Relaxed structures: TaNb2Mo3

In TaNb2Mo3, a fraction x of the Mo atoms was replaced by W. Every composition used one cell of 12 atoms with 6 of these sites, and the atoms and the lattice relaxed.

TaNb2Mo2W (C2/m), relaxed in PBEsol (VASP):
{"group": "C2/m", "cell": {"a": 5.56, "b": 8.981, "c": 8.317, "beta": 109.14}, "sites": [["Mo", "4i", 0.0851, 0, 0.333], ["Mo", "4i", 0.2489, 0.5, 0.0003], ["Nb", "8j", 0.1665, 0.249, 0.1662], ["Ta", "4h", 0, 0.2481, 0.5], ["W", "4i", 0.0849, 0.5, 0.3337]]}

TaNb2MoW2 (C2/m), relaxed in PBEsol (VASP):
{"group": "C2/m", "cell": {"a": 5.546, "b": 9.027, "c": 8.323, "beta": 109.22}, "sites": [["Mo", "4i", 0.0851, 0.5, 0.333], ["Nb", "8j", 0.1643, 0.2509, 0.1666], ["Ta", "4h", 0, 0.252, 0.5], ["W", "4i", 0.0849, 0, 0.3336], ["W", "4i", 0.2492, 0, 0.0005]]}

Ta2Nb4MoW5 (Cm), relaxed in r2SCAN (VASP):
{"group": "Cm", "cell": {"a": 5.579, "b": 9.101, "c": 8.388, "beta": 109.11}, "sites": [["Mo", "2a", 0.1649, 0.5, 0.6667], ["Nb", "4b", 0.0862, 0.251, 0.8334], ["Nb", "4b", 0.4153, 0.2501, 0.1664], ["Ta", "4b", 0.2485, 0.2511, 0.5001], ["W", "2a", 0.0004, 0, 0], ["W", "2a", 0.1644, 0, 0.6665], ["W", "2a", 0.3351, 0, 0.3336], ["W", "2a", 0.3358, 0.5, 0.333], ["W", "2a", 0.4994, 0, 0.0004]]}

Ta2Nb4MoW5 (Cm), relaxed in PBEsol (VASP):
{"group": "Cm", "cell": {"a": 5.54, "b": 9.052, "c": 8.326, "beta": 109.28}, "sites": [["Mo", "2a", 0.1652, 0.5, 0.6667], ["Nb", "4b", 0.0858, 0.2509, 0.8335], ["Nb", "4b", 0.4154, 0.25, 0.1663], ["Ta", "4b", 0.2487, 0.2509, 0.5002], ["W", "2a", 0.0003, 0, 0.9998], ["W", "2a", 0.1648, 0, 0.6667], ["W", "2a", 0.3349, 0, 0.3336], ["W", "2a", 0.3355, 0.5, 0.333], ["W", "2a", 0.4995, 0, 0.0003]]}

TaNb2W3 (P2/m), relaxed in PBEsol (VASP):
{"group": "P2/m", "cell": {"a": 2.768, "b": 4.537, "c": 7.857, "beta": 90.06}, "sites": [["Nb", "2n", 0.3356, 0.5, 0.1663], ["Ta", "1f", 0, 0.5, 0.5], ["W", "1a", 0, 0, 0], ["W", "2m", 0.3369, 0, 0.6667]]}
